Relaxed structures: TiAu4

The amount of V in TiAu4 was varied, by putting it in place of one Ti atom in cells of 30 and 20 atoms. In each cell the atoms and the lattice relaxed.

TiAu4 (I4/m), relaxed in PBEsol (GPAW):
{"group": "I4/m", "cell": {"a": 6.5, "c": 3.959}, "sites": [["Au", "8h", 0.1048, 0.2939, 0.5], ["Ti", "2a", 0, 0, 0]]}

V substituting for Ti in TiAu4 (I4/m), 16.7% V, spin-polarized, relaxed in PBEsol (GPAW):
{"group": "C2/m", "cell": {"a": 9.167, "b": 11.931, "c": 9.164, "beta": 90.0}, "sites": [["Au", "4i", 0.0945, 0.5, 0.1991], ["Au", "4i", 0.0947, 0, 0.6995], ["Au", "4i", 0.1991, 0, 0.4051], ["Au", "4i", 0.1996, 0.5, 0.9057], ["Au", "8j", 0.0949, 0.1668, 0.1994], ["Au", "8j", 0.0952, 0.3334, 0.6994], ["Au", "8j", 0.1991, 0.3335, 0.4053], ["Au", "8j", 0.1998, 0.167, 0.9046], ["Ti", "2d", 0, 0.5, 0.5], ["Ti", "4g", 0, 0.3327, 0], ["Ti", "4h", 0, 0.1664, 0.5], ["V", "2a", 0, 0, 0]]}

V substituting for Ti in TiAu4 (I4/m), 25% V, spin-polarized, relaxed in PBEsol (GPAW):
{"group": "I4/m", "cell": {"a": 9.161, "c": 7.956}, "sites": [["Au", "8h", 0.0945, 0.6994, 0], ["Au", "8h", 0.0955, 0.699, 0.5], ["Au", "16i", 0.0951, 0.1995, 0.2506], ["Ti", "2b", 0, 0, 0.5], ["Ti", "4d", 0, 0.5, 0.25], ["V", "2a", 0, 0, 0]]}

V substituting for Ti in TiAu4 (I4/m), 25% V, spin-polarized, relaxed in r2SCAN (GPAW):
{"group": "I4/m", "cell": {"a": 9.273, "c": 7.998}, "sites": [["Au", "8h", 0.0931, 0.698, 0], ["Au", "8h", 0.0958, 0.6991, 0.5], ["Au", "16i", 0.0951, 0.1991, 0.2514], ["Ti", "2b", 0, 0, 0.5], ["Ti", "4d", 0, 0.5, 0.25], ["V", "2a", 0, 0, 0]]}
